Ir3RhIn4 (Im-3m)

Ir3RhIn4 was built from RhIn (Pm-3m) by replacing 75% of the Rh by Ir in an ordered pattern.

Our DFT code relaxed the cell in r2SCAN, with our DFT code's soft PAW datasets, plane waves to 500 eV, Gaussian smearing of 0.1 eV. A copy was also relaxed with the hybrid HSE06 (our DFT code), PBEsol (our DFT code) and the machine-learned potential PET-OMAD-S.

Computing times, on virtual CPUs of a shared AMD EPYC server
Method | k-points | One run
r2SCAN (our DFT code) | 9×9×9 | 38 s on 1 CPU
PBEsol (our DFT code) | 9×9×9 | 23 s on 1 CPU
TM (VASP) | 9×9×9 | not given
r2SCAN+SOC (our DFT code) | 9×9×9 | 52 s on 2 CPUs
HSE06 (our DFT code) | 7×7×7 | 32 s on 8 CPUs
PET-OMAD-S | n/a | under 1 s on 1 CPU
One run is the wall time to compute the 8-atom cell from scratch, at fixed geometry with those k-points, plus any analysis of its bands, orbitals and charges, which differs between methods.

A machine-learned potential finds that this structure, once disturbed, distorts and gains at least 6 meV per atom. HSE06 tends to make a metal's bands too wide and its moments too large, so a GGA is often nearer to measurement. The density of states is a broadened average over interpolated bands, and can be 20% or more from the value at the Fermi level itself.

data_Ir3RhIn4
_symmetry_space_group_name_H-M 'Im-3m'
_symmetry_Int_Tables_number 229
_cell_length_a 6.439
_cell_length_b 6.439
_cell_length_c 6.439
_cell_angle_alpha 90
_cell_angle_beta 90
_cell_angle_gamma 90
loop_
_atom_site_label
_atom_site_fract_x
_atom_site_fract_y
_atom_site_fract_z
Ir1 0 0 0.5
Rh1 0 0 0
In1 0.25 0.25 0.25

Property | r2SCAN | HSE06 | PBEsol | PET-OMAD-S
Formation energy (eV/atom) | −0.219 | −0.308 | −0.124 | −0.137
Volume per atom (Å³) | 16.69 | 16.58 | 16.48 | 16.49
Density of states within 0.4 eV of E_F (states/eV per atom) | 0.47 | 0.41 | 0.50 | n/a

It has no band gap in r2SCAN. It has none in HSE06 either.

At 0 K, r2SCAN finds no imaginary vibration at the zone centre, though PBEsol finds it unstable against strain.